Crystal record: Ta5Mn4Rh (P4/mmm)

This crystal was derived from Ta5Mn4Co (P4/mmm) by replacing Co by Rh.

We optimised the atoms and lattice with plane-wave r2SCAN, keeping the symmetry. For comparison we relaxed it with the hybrid HSE06, PBEsol and the machine-learned potential MACE-MPA-0.

Computing times, on virtual CPUs of a shared Intel Xeon server
Method | k-points | One run
r2SCAN | 11×11×2 | 2.4 min on 1 CPU
PBEsol | 11×11×2 | 1.9 min on 1 CPU
r2SCAN (second run) | 11×11×2 | 2.7 min on 1 CPU
HSE06 | 10×10×2 | 2.3 min on 6 CPUs
MACE-MPA-0 | n/a | under 1 s on 1 CPU
One run is the wall time to compute the 10-atom cell from scratch, at fixed geometry with those k-points, plus any analysis of its bands, orbitals and charges, which differs between methods.

The properties listed below are for a state with no moment on Mn. The formation energy's elemental references include antiferromagnetic fcc Mn. HSE06 tends to make a metal's bands too wide and its moments too large, so a GGA is often nearer to measurement. The density of states is a broadened average over interpolated bands, and can be 20% or more from the value at the Fermi level itself.

Tetragonal, P4/mmm (No. 123), with a = 3.049 Å, c = 15.572 Å
Mn 2h (1/2, 1/2, 0.0978), 2h (1/2, 1/2, 0.2944)
Rh 1d (1/2, 1/2, 1/2)
Ta 1a (0, 0, 0), 2g (0, 0, 0.1949), 2g (0, 0, 0.3891)

Property | r2SCAN | HSE06 | PBEsol | MACE-MPA-0
Formation energy (eV/atom) | −0.170 | 0.206 | −0.277 | −0.293
Volume per atom (Å³) | 14.47 | 14.47 | 14.22 | 14.69
Bulk modulus (GPa) | 252 | n/a | 256 | 232
Density of states at E_F (states/eV per atom) | 0.57 | 0.41 | 0.65 | n/a
Shear modulus (GPa) | 93 | n/a | 93 | 83
Debye temperature from elasticity (K) | 353 | n/a | 351 | 334
Highest phonon at Γ (cm⁻¹) | n/a | n/a | 284 | 255

It has no band gap in r2SCAN, and the states at the Fermi level are mainly Ta d and Mn d. It has none in HSE06 either.

At 0 K, PBEsol finds no imaginary vibration at the zone centre.